Relaxed structures: Bi2SeO5

Biaxial strain was applied to Bi2SeO5 in the (100) plane. Positive strain is tensile. The atoms and the rest of the lattice relaxed, so that the only stress is the imposed one.

Bi2SeO5 (Aem2), -1.5% biaxial strain in the (100) plane, relaxed in r2SCAN+D3(BJ) (VASP):
{"group": "Aem2", "cell": {"a": 11.482, "b": 16.033, "c": 5.4}, "sites": [["Bi", "4c", 0.1201, 0.25, 0.4922], ["Bi", "4c", 0.3796, 0.25, 0.0176], ["Bi", "8d", 0.3882, 0.0855, 0.4948], ["O", "4b", 0.5, 0, 0.2802], ["O", "4c", 0.2926, 0.25, 0.385], ["O", "8d", 0.0752, 0.1424, 0.2017], ["O", "8d", 0.1963, 0.1555, 0.7794], ["O", "8d", 0.2681, 0.0532, 0.1127], ["O", "8d", 0.4869, 0.1631, 0.2203], ["Se", "8d", 0.1398, 0.0823, 0.98]]}

Bi2SeO5 (Aem2), -1.5% biaxial strain in the (100) plane, relaxed in rev-vdW-DF2 (VASP):
{"group": "Aem2", "cell": {"a": 11.501, "b": 16.159, "c": 5.442}, "sites": [["Bi", "4c", 0.1225, 0.25, 0.0067], ["Bi", "4c", 0.3821, 0.25, 0.4903], ["Bi", "8d", 0.3872, 0.0854, 0.0084], ["O", "4b", 0.5, 0, 0.2285], ["O", "4c", 0.2958, 0.25, 0.1151], ["O", "8d", 0.0711, 0.1449, 0.3011], ["O", "8d", 0.2028, 0.1553, 0.7172], ["O", "8d", 0.2614, 0.0489, 0.3768], ["O", "8d", 0.49, 0.1635, 0.2787], ["Se", "8d", 0.1371, 0.083, 0.5212]]}

Bi2SeO5 (Aem2), -3% biaxial strain in the (100) plane, relaxed in r2SCAN+D3(BJ) (VASP):
{"group": "Aem2", "cell": {"a": 11.642, "b": 15.789, "c": 5.318}, "sites": [["Bi", "4c", 0.1183, 0.25, 0.4888], ["Bi", "4c", 0.3766, 0.25, 0.0111], ["Bi", "8d", 0.3884, 0.0861, 0.499], ["O", "4b", 0.5, 0, 0.2876], ["O", "4c", 0.2889, 0.25, 0.379], ["O", "8d", 0.0734, 0.139, 0.2035], ["O", "8d", 0.1941, 0.155, 0.7786], ["O", "8d", 0.2678, 0.0529, 0.1167], ["O", "8d", 0.4826, 0.1631, 0.2153], ["Se", "8d", 0.1403, 0.0795, 0.9799]]}

Bi2SeO5 (Aem2), -3% biaxial strain in the (100) plane, relaxed in rev-vdW-DF2 (VASP):
{"group": "Aem2", "cell": {"a": 11.653, "b": 15.912, "c": 5.36}, "sites": [["Bi", "4c", 0.1211, 0.25, 0.4903], ["Bi", "4c", 0.3801, 0.25, 0.0041], ["Bi", "8d", 0.3872, 0.0859, 0.4953], ["O", "4b", 0.5, 0, 0.2775], ["O", "4c", 0.293, 0.25, 0.3811], ["O", "8d", 0.0693, 0.1419, 0.1997], ["O", "8d", 0.2007, 0.1547, 0.7814], ["O", "8d", 0.2614, 0.0486, 0.1269], ["O", "8d", 0.4868, 0.1638, 0.2183], ["Se", "8d", 0.1376, 0.0802, 0.9782]]}

Bi2SeO5 (Aem2), -4.5% biaxial strain in the (100) plane, relaxed in r2SCAN+D3(BJ) (VASP):
{"group": "Aem2", "cell": {"a": 11.827, "b": 15.545, "c": 5.236}, "sites": [["Bi", "4c", 0.1163, 0.25, 0.0137], ["Bi", "4c", 0.3714, 0.25, 0.4959], ["Bi", "8d", 0.3892, 0.087, 0.9965], ["O", "4b", 0.5, 0, 0.2035], ["O", "4c", 0.2846, 0.25, 0.1292], ["O", "8d", 0.0713, 0.1364, 0.2954], ["O", "8d", 0.1924, 0.1543, 0.7213], ["O", "8d", 0.2661, 0.0521, 0.3754], ["O", "8d", 0.4761, 0.1623, 0.2952], ["Se", "8d", 0.1407, 0.0767, 0.5189]]}

Bi2SeO5 (Aem2), -4.5% biaxial strain in the (100) plane, relaxed in rev-vdW-DF2 (VASP):
{"group": "Aem2", "cell": {"a": 11.828, "b": 15.666, "c": 5.277}, "sites": [["Bi", "4c", 0.1192, 0.25, 0.4871], ["Bi", "4c", 0.3761, 0.25, 0.9985], ["Bi", "8d", 0.3878, 0.0866, 0.4999], ["O", "4b", 0.5, 0, 0.2865], ["O", "4c", 0.2893, 0.25, 0.3744], ["O", "8d", 0.0676, 0.1388, 0.201], ["O", "8d", 0.1983, 0.1543, 0.7807], ["O", "8d", 0.2612, 0.0485, 0.1323], ["O", "8d", 0.4812, 0.1634, 0.2105], ["Se", "8d", 0.1383, 0.0774, 0.9785]]}

Bi2SeO5 (Aem2), -4.5% biaxial strain in the (100) plane, other dimensions held, relaxed in r2SCAN+D3(BJ) (VASP):
{"group": "Aem2", "cell": {"a": 11.332, "b": 15.545, "c": 5.236}, "sites": [["Bi", "4c", 0.1097, 0.25, 0.015], ["Bi", "4c", 0.3751, 0.25, 0.4988], ["Bi", "8d", 0.3847, 0.0864, 0.9978], ["O", "4b", 0.5, 0, 0.2114], ["O", "4c", 0.284, 0.25, 0.1207], ["O", "8d", 0.0688, 0.1289, 0.2824], ["O", "8d", 0.1842, 0.1585, 0.7157], ["O", "8d", 0.2721, 0.0539, 0.3991], ["O", "8d", 0.4834, 0.1643, 0.2809], ["Se", "8d", 0.1365, 0.0758, 0.5249]]}

Bi2SeO5 (Aem2), -4.5% biaxial strain in the (100) plane, other dimensions held, relaxed in rev-vdW-DF2 (VASP):
{"group": "Aem2", "cell": {"a": 11.351, "b": 15.666, "c": 5.277}, "sites": [["Bi", "4c", 0.1134, 0.25, 0.49], ["Bi", "4c", 0.3779, 0.25, 0.9951], ["Bi", "8d", 0.3837, 0.0863, 0.498], ["O", "4b", 0.5, 0, 0.279], ["O", "4c", 0.2891, 0.25, 0.3828], ["O", "8d", 0.063, 0.1346, 0.2084], ["O", "8d", 0.1932, 0.1559, 0.7841], ["O", "8d", 0.2618, 0.0476, 0.1194], ["O", "8d", 0.4865, 0.1647, 0.2194], ["Se", "8d", 0.1321, 0.0762, 0.9735]]}
